Relaxed structures: Nb3W3C5

The amount of Sc in Nb3W3C5 was varied, by putting it in place of one Nb atom (site 1 of 2) in cells of 33 and 22 atoms. In each cell the atoms and the lattice relaxed.

Nb3W3C5 (Cm), relaxed in PBEsol (Quantum ESPRESSO):
{"group": "Cm", "cell": {"a": 5.376, "b": 9.33, "c": 5.334, "beta": 109.94}, "sites": [["C", "2a", 0.494, 0, 0.4937], ["C", "4b", 0.0025, 0.3344, 0.0047], ["C", "4b", 0.4995, 0.3363, 0.4914], ["Nb", "2a", 0.2629, 0, 0.7399], ["Nb", "4b", 0.2429, 0.3262, 0.7452], ["W", "2a", 0.2356, 0.5, 0.2665], ["W", "4b", 0.259, 0.1742, 0.2586]]}

Sc substituting for Nb (site 1 of 2) in Nb3W3C5 (Cm), 11.1% Sc, relaxed in PBEsol (Quantum ESPRESSO):
33
Lattice="-0.8802 -4.6755 -5.0206 -0.8802 4.6755 -5.0206 7.1648 0 -5.0204" pbc="T T T"
C 4.495 -1.526 -12.513
C 1.835 0 -12.525
C 4.495 1.526 -12.513
W 5.472 0 -11.356
W 5.36 -3.036 -11.339
W 5.36 3.036 -11.339
C 6.279 -1.537 -10.065
C 6.279 1.537 -10.065
Nb 1.844 -3.037 -8.764
Sc 1.782 0 -8.769
Nb 1.844 3.037 -8.764
Nb 4.537 -1.639 -8.749
Nb 4.537 1.639 -8.749
C 0.01 -3.132 -7.493
C 2.689 -1.537 -7.475
C 0.031 0 -7.506
C 5.407 0 -7.494
C 2.689 1.537 -7.475
C 0.01 3.132 -7.493
W 3.688 0 -6.357
W 3.561 -3.049 -6.311
W 0.862 -1.625 -6.318
W 0.862 1.625 -6.318
W 3.561 3.049 -6.311
C 1.786 -3.125 -5.06
C 1.786 3.125 -5.06
C 4.48 -1.546 -5.044
C 4.48 1.546 -5.044
Nb 0.046 -3.055 -3.748
Nb -0.066 0 -3.703
Nb 5.288 0 -3.715
Nb 0.046 3.055 -3.748
W 1.886 0 -1.335

Sc substituting for Nb (site 1 of 2) in Nb3W3C5 (Cm), 16.7% Sc, relaxed in PBEsol (Quantum ESPRESSO):
22
Lattice="5.3599 0 0.006 2.68 4.676 0.003 1.7704 0 10.0568" pbc="T T T"
Sc 3.547 0 1.276
Nb 6.297 1.641 1.307
Nb 3.617 3.035 1.304
C 1.801 0 2.56
C 4.46 1.544 2.577
C 7.14 3.132 2.58
W 5.413 0 3.721
W 2.646 1.615 3.752
W 5.326 3.061 3.755
C 6.241 1.539 5.008
C 3.561 3.137 5.005
Nb 1.697 0 6.342
Nb 4.49 1.629 6.299
Nb 7.17 3.047 6.302
C 5.358 0 7.565
C 2.649 1.529 7.577
C 5.329 3.147 7.58
W 3.665 0 8.726
W 6.185 1.647 8.747
W 3.505 3.029 8.744
C 4.434 1.553 10.021
C 7.114 3.123 10.024
